Relaxed structures: Pt2PdZn4

In Pt2PdZn4, one Zn atom in 16 was replaced by Li, Ag or Cd. All runs used one cell of 28 atoms, in which the atoms and the lattice relaxed.

Pt2PdZn4 (I4/mmm), relaxed in HSE06:
{"group": "I4/mmm", "cell": {"a": 6.215, "c": 5.694}, "sites": [["Pd", "2a", 0, 0, 0], ["Pt", "4c", 0, 0.5, 0], ["Zn", "8f", 0.25, 0.25, 0.25]]}

Li substituting for Zn in Pt2PdZn4 (I4/mmm), 1 in 16, relaxed in r2SCAN:
{"group": "C2/m", "cell": {"a": 14.315, "b": 8.709, "c": 8.69, "beta": 127.27}, "sites": [["Li", "2a", 0, 0, 0], ["Pd", "4i", 0.1243, 0.5, 0.8727], ["Pd", "4i", 0.128, 0, 0.3795], ["Pt", "8j", 0.1247, 0.2506, 0.6251], ["Pt", "8j", 0.1252, 0.2523, 0.1266], ["Zn", "2b", 0, 0.5, 0], ["Zn", "2c", 0, 0, 0.5], ["Zn", "2d", 0, 0.5, 0.5], ["Zn", "4e", 0.25, 0.25, 0], ["Zn", "4f", 0.25, 0.25, 0.5], ["Zn", "4i", 0.2466, 0, 0.2454], ["Zn", "4i", 0.2485, 0, 0.7522], ["Zn", "8j", 0.0008, 0.2455, 0.7529]]}

Li substituting for Zn in Pt2PdZn4 (I4/mmm), 1 in 16, relaxed in PBEsol:
{"group": "C2/m", "cell": {"a": 14.251, "b": 8.669, "c": 8.651, "beta": 127.27}, "sites": [["Li", "2a", 0, 0, 0], ["Pd", "4i", 0.1243, 0.5, 0.8727], ["Pd", "4i", 0.1279, 0, 0.3792], ["Pt", "8j", 0.1247, 0.2507, 0.625], ["Pt", "8j", 0.1251, 0.2522, 0.1265], ["Zn", "2b", 0, 0.5, 0], ["Zn", "2c", 0, 0, 0.5], ["Zn", "2d", 0, 0.5, 0.5], ["Zn", "4e", 0.25, 0.25, 0], ["Zn", "4f", 0.25, 0.25, 0.5], ["Zn", "4i", 0.2466, 0, 0.2451], ["Zn", "4i", 0.2486, 0, 0.7522], ["Zn", "8j", 0.001, 0.2455, 0.7529]]}

Li substituting for Zn in Pt2PdZn4 (I4/mmm), 1 in 16, relaxed in HSE06:
{"group": "C2/m", "cell": {"a": 14.385, "b": 8.768, "c": 8.75, "beta": 127.42}, "sites": [["Li", "2a", 0, 0, 0], ["Pd", "4i", 0.1245, 0.5, 0.873], ["Pd", "4i", 0.1272, 0, 0.3779], ["Pt", "8j", 0.1247, 0.2505, 0.6251], ["Pt", "8j", 0.1252, 0.2522, 0.1263], ["Zn", "2b", 0, 0.5, 0], ["Zn", "2c", 0, 0, 0.5], ["Zn", "2d", 0, 0.5, 0.5], ["Zn", "4e", 0.25, 0.25, 0], ["Zn", "4f", 0.25, 0.25, 0.5], ["Zn", "4i", 0.2465, 0, 0.2453], ["Zn", "4i", 0.2485, 0, 0.7514], ["Zn", "8j", 0.0007, 0.246, 0.7528]]}

Ag substituting for Zn in Pt2PdZn4 (I4/mmm), 1 in 16, relaxed in r2SCAN:
{"group": "C2/m", "cell": {"a": 14.315, "b": 8.793, "c": 8.715, "beta": 127.17}, "sites": [["Ag", "2a", 0, 0, 0], ["Pd", "4i", 0.1248, 0.5, 0.8691], ["Pd", "4i", 0.1303, 0, 0.3914], ["Pt", "8j", 0.124, 0.252, 0.6254], ["Pt", "8j", 0.1279, 0.2606, 0.1271], ["Zn", "2b", 0, 0.5, 0], ["Zn", "2c", 0, 0, 0.5], ["Zn", "2d", 0, 0.5, 0.5], ["Zn", "4e", 0.25, 0.25, 0], ["Zn", "4f", 0.25, 0.25, 0.5], ["Zn", "4i", 0.2455, 0, 0.7559], ["Zn", "4i", 0.2461, 0, 0.2491], ["Zn", "8j", 0.0011, 0.247, 0.2482]]}

Ag substituting for Zn in Pt2PdZn4 (I4/mmm), 1 in 16, relaxed in PBEsol:
{"group": "C2/m", "cell": {"a": 14.252, "b": 8.746, "c": 8.677, "beta": 127.2}, "sites": [["Ag", "2a", 0, 0, 0], ["Pd", "4i", 0.1244, 0.5, 0.869], ["Pd", "4i", 0.1304, 0, 0.3914], ["Pt", "8j", 0.124, 0.2521, 0.6253], ["Pt", "8j", 0.1278, 0.2601, 0.1269], ["Zn", "2b", 0, 0.5, 0], ["Zn", "2c", 0, 0, 0.5], ["Zn", "2d", 0, 0.5, 0.5], ["Zn", "4e", 0.25, 0.25, 0], ["Zn", "4f", 0.25, 0.25, 0.5], ["Zn", "4i", 0.2454, 0, 0.7564], ["Zn", "4i", 0.2456, 0, 0.2479], ["Zn", "8j", 0.0008, 0.2462, 0.248]]}

Ag substituting for Zn in Pt2PdZn4 (I4/mmm), 1 in 16, relaxed in HSE06:
{"group": "C2/m", "cell": {"a": 14.382, "b": 8.848, "c": 8.775, "beta": 127.28}, "sites": [["Ag", "2d", 0, 0.5, 0.5], ["Pd", "4i", 0.1244, 0, 0.3689], ["Pd", "4i", 0.1304, 0.5, 0.8917], ["Pt", "8j", 0.124, 0.2482, 0.1254], ["Pt", "8j", 0.128, 0.2398, 0.627], ["Zn", "2a", 0, 0, 0], ["Zn", "2b", 0, 0.5, 0], ["Zn", "2c", 0, 0, 0.5], ["Zn", "4e", 0.25, 0.25, 0], ["Zn", "4f", 0.25, 0.25, 0.5], ["Zn", "4i", 0.2458, 0.5, 0.7479], ["Zn", "4i", 0.246, 0.5, 0.2559], ["Zn", "8j", 0.0009, 0.2535, 0.7479]]}

Cd substituting for Zn in Pt2PdZn4 (I4/mmm), 1 in 16, relaxed in r2SCAN:
{"group": "C2/m", "cell": {"a": 14.313, "b": 8.815, "c": 8.735, "beta": 127.19}, "sites": [["Cd", "2a", 0, 0, 0], ["Pd", "4i", 0.1252, 0.5, 0.8707], ["Pd", "4i", 0.13, 0, 0.3899], ["Pt", "8j", 0.124, 0.2509, 0.6254], ["Pt", "8j", 0.1281, 0.2593, 0.1278], ["Zn", "2b", 0, 0.5, 0], ["Zn", "2c", 0, 0, 0.5], ["Zn", "2d", 0, 0.5, 0.5], ["Zn", "4e", 0.25, 0.25, 0], ["Zn", "4f", 0.25, 0.25, 0.5], ["Zn", "4i", 0.2452, 0, 0.7559], ["Zn", "4i", 0.2481, 0.5, 0.7414], ["Zn", "8j", 0.0019, 0.2517, 0.2507]]}

Cd substituting for Zn in Pt2PdZn4 (I4/mmm), 1 in 16, relaxed in PBEsol:
{"group": "C2/m", "cell": {"a": 14.252, "b": 8.77, "c": 8.698, "beta": 127.21}, "sites": [["Cd", "2a", 0, 0, 0], ["Pd", "4i", 0.125, 0.5, 0.8705], ["Pd", "4i", 0.13, 0, 0.3901], ["Pt", "8j", 0.124, 0.2511, 0.6253], ["Pt", "8j", 0.128, 0.2591, 0.1275], ["Zn", "2b", 0, 0.5, 0], ["Zn", "2c", 0, 0, 0.5], ["Zn", "2d", 0, 0.5, 0.5], ["Zn", "4e", 0.25, 0.25, 0], ["Zn", "4f", 0.25, 0.25, 0.5], ["Zn", "4i", 0.245, 0, 0.7564], ["Zn", "4i", 0.2486, 0.5, 0.7423], ["Zn", "8j", 0.0018, 0.2511, 0.2505]]}

Cd substituting for Zn in Pt2PdZn4 (I4/mmm), 1 in 16, relaxed in HSE06:
{"group": "C2/m", "cell": {"a": 14.376, "b": 8.874, "c": 8.797, "beta": 127.34}, "sites": [["Cd", "2d", 0, 0.5, 0.5], ["Pd", "4i", 0.1251, 0, 0.371], ["Pd", "4i", 0.1298, 0.5, 0.8892], ["Pt", "8j", 0.1241, 0.2493, 0.1252], ["Pt", "8j", 0.1279, 0.2416, 0.6276], ["Zn", "2a", 0, 0, 0], ["Zn", "2b", 0, 0.5, 0], ["Zn", "2c", 0, 0, 0.5], ["Zn", "4e", 0.25, 0.25, 0], ["Zn", "4f", 0.25, 0.25, 0.5], ["Zn", "4i", 0.2461, 0.5, 0.2554], ["Zn", "4i", 0.2481, 0, 0.2425], ["Zn", "8j", 0.0016, 0.2486, 0.7505]]}
